Relaxed structures: NbMoSe2Te2

Sheets with different numbers of (100) layers were taken from layered NbMoSe2Te2, stacked as in the bulk. Indices refer to the conventional cell of the ordered crystal (Cm). On the hexagonal axes of the simpler crystal in which Nb and Mo aren't told apart, (100) is of the type {0001}. Each sheet stands free in vacuum, and its atoms and in-plane lattice relaxed.

NbMoSe2Te2 (Cm), relaxed in rev-vdW-DF2 (Quantum ESPRESSO):
{"group": "Cm", "cell": {"a": 13.269, "b": 3.514, "c": 6.089, "beta": 98.7}, "sites": [["Mo", "2a", 0.0075, 0, 0.3406], ["Nb", "2a", 0.0089, 0.5, 0.8308], ["Se", "2a", 0.1264, 0.5, 0.2126], ["Se", "2a", 0.1306, 0, 0.7062], ["Te", "2a", 0.3617, 0.5, 0.6179], ["Te", "2a", 0.3659, 0, 0.1257]]}

A sheet of NbMoSe2Te2 (Cm), 1 layer, relaxed in r2SCAN+D3(BJ) (VASP):
6
Lattice="6.0727 0 0 0 3.5143 0 0 0 16.5296" pbc="T T F"
Se 2.045 0 6.504
Se 5.035 1.757 6.571
Mo 3.998 0 8.129
Nb 1.071 1.757 8.097
Te 5.04 1.757 9.947
Te 2.042 0 10.03

A sheet of NbMoSe2Te2 (Cm), 1 layer, relaxed in rev-vdW-DF2 (Quantum ESPRESSO):
6
Lattice="6.0701 0 0 0 3.5073 0 0 0 16.5296" pbc="T T F"
Se 2.046 0 6.491
Se 5.028 1.754 6.551
Mo 4.007 0 8.127
Nb 1.058 1.754 8.093
Te 2.041 0 10.044
Te 5.041 1.754 9.972

A sheet of NbMoSe2Te2 (Cm), 2 layers, relaxed in r2SCAN+D3(BJ) (VASP):
12
Lattice="6.068 0 0 0 3.5116 0 0 0 23.0887" pbc="T T F"
Se 2.045 0 6.471
Se 5.033 1.756 6.549
Mo 3.988 0 8.107
Nb 1.078 1.756 8.071
Te 5.039 1.756 9.919
Te 2.04 0 10.004
Se 1.022 1.756 13.094
Se 4.02 0 13.159
Nb 0.046 0 14.689
Mo 2.981 1.756 14.704
Te 4.015 0 16.531
Te 1.027 1.756 16.614

A sheet of NbMoSe2Te2 (Cm), 2 layers, relaxed in rev-vdW-DF2 (Quantum ESPRESSO):
12
Lattice="6.0688 0 0 0 3.5089 0 0 0 23.0887" pbc="T T F"
Se 2.045 0 6.461
Se 5.027 1.754 6.535
Mo 3.995 0 8.11
Nb 1.066 1.754 8.073
Te 2.037 0 10.027
Te 5.04 1.754 9.951
Se 4.021 0 13.133
Se 1.025 1.754 13.071
Nb 0.04 0 14.682
Mo 2.991 1.754 14.694
Te 4.021 0 16.549
Te 1.03 1.754 16.625
